Relaxed structures: AgCu3

The amount of Li in AgCu3 was varied, by putting it in place of one Ag atom in cells of 32 and 16 atoms. In each cell the atoms and the lattice relaxed.

Li substituting for Ag in AgCu3 (R-3m), 12.5% Li, relaxed in r2SCAN:
{"group": "R3m", "cell": {"a": 5.296, "c": 50.993}, "sites": [["Ag", "3a", 0, 0, 0.6911], ["Ag", "9b", 0, 0.5, 0.3082], ["Ag", "9b", 0.1668, 0.3335, 0.0244], ["Cu", "3a", 0, 0, 0.0694], ["Cu", "3a", 0, 0, 0.1863], ["Cu", "3a", 0, 0, 0.4413], ["Cu", "3a", 0, 0, 0.5587], ["Cu", "3a", 0, 0, 0.8139], ["Cu", "3a", 0, 0, 0.931], ["Cu", "9b", 0.0004, 0.5002, 0.4414], ["Cu", "9b", 0.0028, 0.5014, 0.9311], ["Cu", "9b", 0.1667, 0.3334, 0.4024], ["Cu", "9b", 0.1667, 0.3334, 0.8921], ["Cu", "9b", 0.1667, 0.3334, 0.1472], ["Cu", "9b", 0.1667, 0.3334, 0.5197], ["Li", "3a", 0, 0, 0.309]]}

Li substituting for Ag in AgCu3 (R-3m), 12.5% Li, relaxed in PBEsol:
{"group": "R3m", "cell": {"a": 5.266, "c": 50.658}, "sites": [["Ag", "3a", 0, 0, 0.3092], ["Ag", "9b", 0, 0.5, 0.6916], ["Ag", "9b", 0.0001, 0.5001, 0.3092], ["Cu", "3a", 0, 0, 0.0686], ["Cu", "3a", 0, 0, 0.1862], ["Cu", "3a", 0, 0, 0.4411], ["Cu", "3a", 0, 0, 0.5589], ["Cu", "3a", 0, 0, 0.8136], ["Cu", "3a", 0, 0, 0.9311], ["Cu", "9b", 0.0001, 0.5, 0.1863], ["Cu", "9b", 0.0001, 0.5001, 0.441], ["Cu", "9b", 0.0001, 0.5001, 0.8136], ["Cu", "9b", 0.1667, 0.3334, 0.2647], ["Cu", "9b", 0.1669, 0.3338, 0.8922], ["Cu", "9b", 0.168, 0.3359, 0.4018], ["Li", "3a", 0, 0, 0.6905]]}

Li substituting for Ag in AgCu3 (R-3m), 25% Li, relaxed in r2SCAN:
16
Lattice="1.3234 2.2923 0 -1.3234 2.2923 0 -1.3234 -0.7641 33.8156" pbc="T T T"
Cu 0 3.056 0.901
Cu -1.323 2.292 2.896
Cu 0 1.528 4.878
Ag 0 3.056 7.156
Ag -1.323 2.292 9.73
Cu 0 1.528 12.008
Cu 0 3.056 13.992
Cu -1.323 2.292 15.987
Cu 0 1.528 17.985
Cu -1.323 0.764 19.981
Cu -1.323 2.292 21.961
Ag 0 1.528 24.269
Li -1.323 0.764 26.609
Cu -1.323 2.292 28.724
Cu 0 1.528 30.729
Cu -1.323 0.764 32.72

Li substituting for Ag in AgCu3 (R-3m), 25% Li, relaxed in PBEsol:
16
Lattice="1.316 2.2794 0 -1.316 2.2794 0 -1.316 -0.7598 33.6076" pbc="T T T"
Cu 0 3.039 0.909
Cu -1.316 2.279 2.899
Cu 0 1.52 4.879
Ag 0 3.039 7.132
Ag -1.316 2.279 9.654
Cu 0 1.52 11.907
Cu 0 3.039 13.887
Cu -1.316 2.279 15.878
Cu 0 1.52 17.87
Cu -1.316 0.76 19.861
Cu -1.316 2.279 21.838
Ag 0 1.52 24.117
Li -1.316 0.76 26.428
Cu -1.316 2.279 28.539
Cu 0 1.52 30.538
Cu -1.316 0.76 32.525
